Relaxed structures: GeSi4C

In GeSi4C, one Ge atom in 4 was replaced by Al, As or Bi. All runs used one cell of 24 atoms, in which the atoms and the lattice relaxed.

Al substituting for Ge in GeSi4C (P3m1), 1 in 4, relaxed in r2SCAN (VASP):
{"group": "P3m1", "cell": {"a": 7.196, "c": 9.155}, "sites": [["Al", "1a", 0, 0, 0.7865], ["C", "1a", 0, 0, 0.5709], ["C", "3d", 0.5014, 0.0027, 0.5842], ["Ge", "3d", 0.5018, 0.0037, 0.805], ["Si", "1b", "1/3", "2/3", 0.1623], ["Si", "1b", "1/3", "2/3", 0.9081], ["Si", "1c", "2/3", "1/3", 0.2691], ["Si", "1c", "2/3", "1/3", 0.5246], ["Si", "3d", 0.1657, 0.3313, 0.5211], ["Si", "3d", 0.1681, 0.3361, 0.265], ["Si", "3d", 0.3272, 0.1636, 0.9154], ["Si", "3d", 0.3344, 0.1672, 0.1688]]}

Al substituting for Ge in GeSi4C (P3m1), 1 in 4, relaxed in PBEsol (GPAW):
{"group": "P3m1", "cell": {"a": 7.134, "c": 9.232}, "sites": [["Al", "1a", 0, 0, 0.7812], ["C", "1a", 0, 0, 0.5676], ["C", "3d", 0.5012, 0.0024, 0.5826], ["Ge", "3d", 0.5023, 0.0047, 0.8019], ["Si", "1b", "1/3", "2/3", 0.1606], ["Si", "1b", "1/3", "2/3", 0.9093], ["Si", "1c", "2/3", "1/3", 0.2713], ["Si", "1c", "2/3", "1/3", 0.5248], ["Si", "3d", 0.1662, 0.3325, 0.5222], ["Si", "3d", 0.1687, 0.3374, 0.2678], ["Si", "3d", 0.3239, 0.162, 0.918], ["Si", "3d", 0.3338, 0.1669, 0.1692]]}

As substituting for Ge in GeSi4C (P3m1), 1 in 4, relaxed in r2SCAN (VASP):
{"group": "P3m1", "cell": {"a": 7.243, "c": 9.07}, "sites": [["As", "1a", 0, 0, 0.8077], ["C", "1a", 0, 0, 0.5848], ["C", "3d", 0.0032, 0.5016, 0.5799], ["Ge", "3d", 0.0041, 0.502, 0.8014], ["Si", "1b", "1/3", "2/3", 0.1682], ["Si", "1b", "1/3", "2/3", 0.9114], ["Si", "1c", "2/3", "1/3", 0.2628], ["Si", "1c", "2/3", "1/3", 0.5219], ["Si", "3d", 0.1666, 0.3332, 0.2657], ["Si", "3d", 0.1694, 0.3388, 0.5237], ["Si", "3d", 0.3318, 0.1659, 0.1672], ["Si", "3d", 0.3396, 0.1698, 0.9099]]}

As substituting for Ge in GeSi4C (P3m1), 1 in 4, relaxed in PBEsol (GPAW):
{"group": "P3m1", "cell": {"a": 7.214, "c": 9.106}, "sites": [["As", "1a", 0, 0, 0.8069], ["C", "1a", 0, 0, 0.5846], ["C", "3d", 0.0024, 0.5012, 0.5783], ["Ge", "3d", 0.0047, 0.5024, 0.7993], ["Si", "1b", "1/3", "2/3", 0.1689], ["Si", "1b", "1/3", "2/3", 0.9131], ["Si", "1c", "2/3", "1/3", 0.2641], ["Si", "1c", "2/3", "1/3", 0.5224], ["Si", "3d", 0.1663, 0.3326, 0.2673], ["Si", "3d", 0.1687, 0.3375, 0.5244], ["Si", "3d", 0.3318, 0.1659, 0.1667], ["Si", "3d", 0.3404, 0.1702, 0.9106]]}

Bi substituting for Ge in GeSi4C (P3m1), 1 in 4, relaxed in r2SCAN (VASP):
{"group": "P3m1", "cell": {"a": 7.329, "c": 9.176}, "sites": [["Bi", "1a", 0, 0, 0.8141], ["C", "1a", 0, 0, 0.5605], ["C", "3d", 0.501, 0.0019, 0.5806], ["Ge", "3d", 0.004, 0.502, 0.8001], ["Si", "1b", "1/3", "2/3", 0.1618], ["Si", "1b", "1/3", "2/3", 0.9068], ["Si", "1c", "2/3", "1/3", 0.2731], ["Si", "1c", "2/3", "1/3", 0.5265], ["Si", "3d", 0.1675, 0.3349, 0.5175], ["Si", "3d", 0.1682, 0.3364, 0.2612], ["Si", "3d", 0.3373, 0.1686, 0.1731], ["Si", "3d", 0.3685, 0.1843, 0.9199]]}

Bi substituting for Ge in GeSi4C (P3m1), 1 in 4, relaxed in PBEsol (GPAW):
{"group": "P3m1", "cell": {"a": 7.229, "c": 9.287}, "sites": [["Bi", "1a", 0, 0, 0.8145], ["C", "1a", 0, 0, 0.561], ["C", "3d", 0.5005, 0.0011, 0.5776], ["Ge", "3d", 0.0072, 0.5036, 0.7943], ["Si", "1b", "1/3", "2/3", 0.1624], ["Si", "1b", "1/3", "2/3", 0.9108], ["Si", "1c", "2/3", "1/3", 0.2761], ["Si", "1c", "2/3", "1/3", 0.526], ["Si", "3d", 0.1666, 0.3332, 0.5178], ["Si", "3d", 0.168, 0.3359, 0.2644], ["Si", "3d", 0.3375, 0.1687, 0.1724], ["Si", "3d", 0.378, 0.189, 0.9233]]}
